Relaxed structures: PbSnO2S

In PbSnO2S, every S atom was replaced by Se or Te. Each began in the structure of PbSnO2S, and the atoms and the lattice relaxed within its symmetry.

PbSnO2Se (I4mm), unstable to distortion according to a learned potential, relaxed in PBEsol (Quantum ESPRESSO):
{"group": "I4mm", "cell": {"a": 3.726, "c": 12.602}, "sites": [["O", "4b", 0, 0.5, 0.2626], ["Pb", "2a", 0, 0, 0.6485], ["Se", "2a", 0, 0, 0.9792], ["Sn", "2a", 0, 0, 0.3471]]}

PbSnO2Te (I4mm), unstable to distortion according to a learned potential, relaxed in PBEsol (Quantum ESPRESSO):
{"group": "I4mm", "cell": {"a": 3.785, "c": 13.459}, "sites": [["O", "4b", 0, 0.5, 0.2617], ["Pb", "2a", 0, 0, 0.6571], ["Sn", "2a", 0, 0, 0.3403], ["Te", "2a", 0, 0, 0.9792]]}

PbSnO2Se (I4mm), held on the lattice of PbSnO2S, relaxed in PBEsol (Quantum ESPRESSO):
{"group": "I4mm", "cell": {"a": 3.686, "c": 12.295}, "sites": [["O", "4b", 0, 0.5, 0.2617], ["Pb", "2a", 0, 0, 0.6447], ["Se", "2a", 0, 0, 0.9831], ["Sn", "2a", 0, 0, 0.3488]]}
